Relaxed structures: CaCoF5

Biaxial strain was applied to CaCoF5 in the (001) plane. Positive strain is tensile. Indices refer to the conventional cell of the ordered crystal (Immm). The atoms and the rest of the lattice relaxed, so that the only stress is the imposed one.

CaCoF5 (C2/m), spin-polarized, relaxed in r2SCAN (VASP):
{"group": "C2/m", "cell": {"a": 7.558, "b": 8.123, "c": 7.559, "beta": 118.75}, "sites": [["Ca", "2a", 0, 0, 0], ["Ca", "2d", 0, 0.5, 0.5], ["Co", "2b", 0, 0.5, 0], ["Co", "2c", 0, 0, 0.5], ["F", "4g", 0, 0.2749, 0], ["F", "4h", 0, 0.2251, 0.5], ["F", "4i", 0.1498, 0, 0.35], ["F", "4i", 0.15, 0.5, 0.85], ["F", "4i", 0.2498, 0.5, 0.2501]]}

CaCoF5 (C2/m), spin-polarized, relaxed in PBEsol (VASP):
{"group": "C2/m", "cell": {"a": 7.551, "b": 8.113, "c": 7.551, "beta": 118.83}, "sites": [["Ca", "2a", 0, 0, 0], ["Ca", "2d", 0, 0.5, 0.5], ["Co", "2b", 0, 0.5, 0], ["Co", "2c", 0, 0, 0.5], ["F", "4g", 0, 0.2741, 0], ["F", "4h", 0, 0.2259, 0.5], ["F", "4i", 0.1504, 0, 0.3494], ["F", "4i", 0.1506, 0.5, 0.8494], ["F", "4i", 0.2497, 0, 0.7504]]}

CaCoF5 (C2/m), spin-polarized, relaxed in HSE06 (VASP):
{"group": "C2/m", "cell": {"a": 7.608, "b": 8.127, "c": 7.609, "beta": 119.09}, "sites": [["Ca", "2a", 0, 0, 0], ["Ca", "2d", 0, 0.5, 0.5], ["Co", "2b", 0, 0.5, 0], ["Co", "2c", 0, 0, 0.5], ["F", "4g", 0, 0.2752, 0], ["F", "4h", 0, 0.2248, 0.5], ["F", "4i", 0.1489, 0, 0.3508], ["F", "4i", 0.149, 0.5, 0.8513], ["F", "4i", 0.2497, 0.5, 0.2506]]}

CaCoF5 (C2/m), -1% biaxial strain in the (001) plane, spin-polarized, relaxed in r2SCAN (VASP):
{"group": "C2/m", "cell": {"a": 7.486, "b": 8.134, "c": 7.486, "beta": 118.77}, "sites": [["Ca", "2a", 0, 0, 0], ["Ca", "2d", 0, 0.5, 0.5], ["Co", "2b", 0, 0.5, 0], ["Co", "2c", 0, 0, 0.5], ["F", "4g", 0, 0.2747, 0], ["F", "4h", 0, 0.2253, 0.5], ["F", "4i", 0.1502, 0, 0.3496], ["F", "4i", 0.1503, 0.5, 0.8496], ["F", "4i", 0.2499, 0.5, 0.25]]}

CaCoF5 (C2/m), -1% biaxial strain in the (001) plane, spin-polarized, relaxed in PBEsol (VASP):
{"group": "C2/m", "cell": {"a": 7.478, "b": 8.125, "c": 7.478, "beta": 118.82}, "sites": [["Ca", "2a", 0, 0, 0], ["Ca", "2d", 0, 0.5, 0.5], ["Co", "2b", 0, 0.5, 0], ["Co", "2c", 0, 0, 0.5], ["F", "4g", 0, 0.274, 0], ["F", "4h", 0, 0.226, 0.5], ["F", "4i", 0.1509, 0, 0.3489], ["F", "4i", 0.1509, 0.5, 0.8489], ["F", "4i", 0.25, 0.5, 0.2501]]}

CaCoF5 (C2/m), -1% biaxial strain in the (001) plane, spin-polarized, relaxed in HSE06 (VASP):
{"group": "C2/m", "cell": {"a": 7.534, "b": 8.14, "c": 3.814, "beta": 120.39}, "sites": [["Ca", "2a", 0, 0, 0], ["Co", "2b", 0, 0.5, 0], ["F", "2d", 0, 0.5, 0.5], ["F", "4g", 0, 0.275, 0], ["F", "4i", 0.2013, 0, 0.7011]]}

CaCoF5 (C2/m), -2% biaxial strain in the (001) plane, spin-polarized, relaxed in r2SCAN (VASP):
{"group": "C2/m", "cell": {"a": 7.41, "b": 8.145, "c": 7.41, "beta": 118.77}, "sites": [["Ca", "2a", 0, 0, 0], ["Ca", "2d", 0, 0.5, 0.5], ["Co", "2b", 0, 0.5, 0], ["Co", "2c", 0, 0, 0.5], ["F", "4g", 0, 0.2746, 0], ["F", "4h", 0, 0.2254, 0.5], ["F", "4i", 0.1507, 0, 0.3492], ["F", "4i", 0.1508, 0.5, 0.8493], ["F", "4i", 0.2499, 0.5, 0.2501]]}

CaCoF5 (C2/m), -2% biaxial strain in the (001) plane, spin-polarized, relaxed in PBEsol (VASP):
{"group": "C2/m", "cell": {"a": 7.402, "b": 8.137, "c": 7.402, "beta": 118.82}, "sites": [["Ca", "2a", 0, 0, 0], ["Ca", "2d", 0, 0.5, 0.5], ["Co", "2b", 0, 0.5, 0], ["Co", "2c", 0, 0, 0.5], ["F", "4g", 0, 0.2738, 0], ["F", "4h", 0, 0.2262, 0.5], ["F", "4i", 0.1513, 0, 0.3486], ["F", "4i", 0.1514, 0.5, 0.8487], ["F", "4i", 0.2499, 0.5, 0.2501]]}

CaCoF5 (C2/m), -2% biaxial strain in the (001) plane, spin-polarized, relaxed in HSE06 (VASP):
{"group": "C2/m", "cell": {"a": 7.458, "b": 8.152, "c": 3.776, "beta": 120.39}, "sites": [["Ca", "2a", 0, 0, 0], ["Co", "2b", 0, 0.5, 0], ["F", "2d", 0, 0.5, 0.5], ["F", "4g", 0, 0.2748, 0], ["F", "4i", 0.2004, 0, 0.7003]]}

CaCoF5 (C2/m), -3% biaxial strain in the (001) plane, spin-polarized, relaxed in r2SCAN (VASP):
{"group": "C2/m", "cell": {"a": 7.335, "b": 8.156, "c": 7.334, "beta": 118.77}, "sites": [["Ca", "2a", 0, 0, 0], ["Ca", "2d", 0, 0.5, 0.5], ["Co", "2b", 0, 0.5, 0], ["Co", "2c", 0, 0, 0.5], ["F", "4g", 0, 0.2744, 0], ["F", "4h", 0, 0.2257, 0.5], ["F", "4i", 0.1508, 0, 0.3486], ["F", "4i", 0.1513, 0.5, 0.8491], ["F", "4i", 0.2492, 0.5, 0.2507]]}

CaCoF5 (C2/m), -3% biaxial strain in the (001) plane, spin-polarized, relaxed in PBEsol (VASP):
{"group": "C2/m", "cell": {"a": 7.327, "b": 8.15, "c": 7.327, "beta": 118.82}, "sites": [["Ca", "2a", 0, 0, 0], ["Ca", "2d", 0, 0.5, 0.5], ["Co", "2b", 0, 0.5, 0], ["Co", "2c", 0, 0, 0.5], ["F", "4g", 0, 0.2736, 0], ["F", "4h", 0, 0.2264, 0.5], ["F", "4i", 0.1515, 0, 0.3481], ["F", "4i", 0.1518, 0.5, 0.8484], ["F", "4i", 0.2495, 0.5, 0.2504]]}

CaCoF5 (C2/m), -3% biaxial strain in the (001) plane, spin-polarized, relaxed in HSE06 (VASP):
{"group": "C2/m", "cell": {"a": 7.382, "b": 8.164, "c": 7.385, "beta": 119.18}, "sites": [["Ca", "2a", 0, 0, 0], ["Ca", "2d", 0, 0.5, 0.5], ["Co", "2b", 0, 0.5, 0], ["Co", "2c", 0, 0, 0.5], ["F", "4g", 0, 0.2747, 0], ["F", "4h", 0, 0.2253, 0.5], ["F", "4i", 0.15, 0, 0.3495], ["F", "4i", 0.1504, 0.5, 0.8499], ["F", "4i", 0.2494, 0.5, 0.2507]]}

CaCoF5 (C2/m), -3% biaxial strain in the (001) plane, other dimensions held, spin-polarized, relaxed in r2SCAN (VASP) (doubtful: a control may not isolate what it is meant to, or may not be quite as described):
{"group": "C2/m", "cell": {"a": 7.335, "b": 8.124, "c": 7.334, "beta": 118.77}, "sites": [["Ca", "2a", 0, 0, 0], ["Ca", "2d", 0, 0.5, 0.5], ["Co", "2b", 0, 0.5, 0], ["Co", "2c", 0, 0, 0.5], ["F", "4g", 0, 0.2739, 0], ["F", "4h", 0, 0.2256, 0.5], ["F", "4i", 0.1456, 0.5, 0.8436], ["F", "4i", 0.1565, 0, 0.3543], ["F", "4i", 0.2342, 0, 0.766]]}
